Crystal record: Au2GeSb (Pmmn)

The starting structure is a calculated one from the Alexandria database (agm005640226).

The geometry is from r2SCAN (our DFT code, 500 eV cutoff) under symmetry constraints. Values from PBEsol (our DFT code) and the machine-learned potential PET-MAD-S 1.6 follow a separate relaxation.

Computing times, on virtual CPUs of a shared AMD EPYC server
Method | k-points | One run
r2SCAN (our DFT code) | 9×7×5 | 98 s on 1 CPU
r2SCAN (VASP) | 9×7×5 | not given
PBEsol (our DFT code) | 9×7×5 | 63 s on 1 CPU
MGGAC (VASP) | 9×7×5 | not given
r2SCAN+SOC (our DFT code) | 9×7×5 | 1.8 min on 2 CPUs
HSE06 (our DFT code) | 9×7×5 | 88 s on 8 CPUs
PET-MAD-S 1.6 | n/a | under 1 s on 1 CPU
One run is the wall time to compute the 8-atom cell from scratch, at fixed geometry with those k-points, plus any analysis of its bands, orbitals and charges, which differs between methods.

The density of states is a broadened average over interpolated bands, and can be 20% or more from the value at the Fermi level itself.

The crystal is orthorhombic (Pmmn). Its primitive cell in POSCAR format:
Au2GeSb
1.0
4.206 0 0
0 5.5603 0
0 0 7.4179
Ge Sb Au
2 2 4
Direct
0 0 0.9181
0.5 0.5 0.0819
0 0.5 0.5856
0.5 0 0.4144
0 0.2525 0.2284
0.5 0.2475 0.7716
0 0.7475 0.2284
0.5 0.7525 0.7716

At 0 K, PBEsol finds no imaginary vibration at the zone centre. In r2SCAN it is unstable against its elements.

Property | r2SCAN | PBEsol | PET-MAD-S 1.6
Formation energy (eV/atom) | 0.077 | −0.005 | 0.088
Volume per atom (Å³) | 21.68 | 21.22 | 21.57
Bulk modulus (GPa) | n/a | 101 | 85
Density of states at E_F (states/eV per atom) | 0.39 | 0.40 | n/a
Highest phonon at Γ (cm⁻¹) | n/a | 184 | 185

It has no band gap in r2SCAN. It has none in HSE06 either.